Relaxed structures: MoReSe4

In a sheet of MoReSe4, every Se atom was replaced by S or Te. Each began in the structure of MoReSe4, and the atoms and the in-plane lattice relaxed within its symmetry.

A sheet of MoReS4, relaxed in PBE (Quantum ESPRESSO):
6
Lattice="5.5603 0 0 0 3.1388 0 0 0 16.3798" pbc="T T F"
S 0.925 1.569 6.554
S 3.715 0 6.695
Mo 0.115 0 8.19
Re 2.652 1.569 8.19
S 3.715 0 9.685
S 0.925 1.569 9.825

A sheet of MoReTe4, unstable to distortion according to a learned potential, relaxed in PBE (Quantum ESPRESSO):
6
Lattice="6.2888 0 0 0 3.422 0 0 0 16.8993" pbc="T T F"
Te 1.034 1.711 6.415
Te 4.235 0 6.846
Mo 0.315 0 8.45
Re 2.771 1.711 8.45
Te 4.235 0 10.053
Te 1.034 1.711 10.484

A sheet of MoReS4, held on the lattice of MoReSe4, relaxed in PBE (Quantum ESPRESSO):
6
Lattice="5.7874 0 0 0 3.2427 0 0 0 16.5435" pbc="T T F"
S 0.98 1.621 6.735
S 3.847 0 6.816
Mo 0.072 0 8.27
Re 2.814 1.621 8.27
S 3.847 0 9.724
S 0.98 1.621 9.805
